Crystal record: Pd4Ni4Ge3Si5 (Pm)

Pd4Ni4Ge3Si5 was built from Co4Ni4Ge3Si5 (Pm; itself made from NiSi by substitution) by replacing Co by Pd.

The DFT code relaxed the cell in PBEsol, with the DFT code's soft PAW datasets, plane waves to 420 eV, Gaussian smearing of 0.1 eV. A copy was also relaxed with the machine-learned potential MACE-MPA-0 and r2SCAN.

Computing times, on virtual CPUs of a shared Intel Xeon (Granite Rapids) server
Method | k-points | One run
PBEsol | 6×11×3 | 2.3 min on 4 CPUs
r2SCAN | 6×11×3 | 2.3 min on 4 CPUs
MACE-MPA-0 | n/a | under 1 s on 1 CPU
One run is the wall time to compute the 16-atom cell from scratch, at fixed geometry with those k-points, plus any analysis of its bands, orbitals and charges, which differs between methods.

The density of states is a broadened average over interpolated bands, and can be 20% or more from the value at the Fermi level itself. The properties listed below are for a state with no moment on Ni.

The crystal is monoclinic (Pm). Its primitive cell in POSCAR format:
Pd4Ni4Ge3Si5
1.0
5.8986 0 -0.0066
0 3.3856 0
-0.0122 0 10.9565
Si Pd Ni Ge
5 4 4 3
Direct
0.4441 0.5 0.0918
0.9017 0 0.1611
0.065 0.5 0.3418
0.5908 0 0.9196
0.0678 0.5 0.8482
0.3089 0 0.2468
0.6904 0.5 0.7575
0.3069 0 0.7551
0.1829 0 0.0035
0.6998 0.5 0.2506
0.8074 0.5 0.0084
0.1811 0 0.4847
0.8188 0.5 0.4976
0.596 0 0.4071
0.4141 0.5 0.5811
0.9244 0 0.6452

Property | PBEsol | MACE-MPA-0 | r2SCAN
Formation energy (eV/atom) | −0.524 | −0.453 | −0.413
Volume per atom (Å³) | 13.68 | 14.02 | 13.86
Bulk modulus (GPa) | n/a | 138 | n/a
Density of states within 0.4 eV of E_F (states/eV per atom) | 0.28 | n/a | 0.27

It has no band gap in PBEsol.

At 0 K, MACE-MPA-0 finds no imaginary vibration in a supercell of 32 atoms.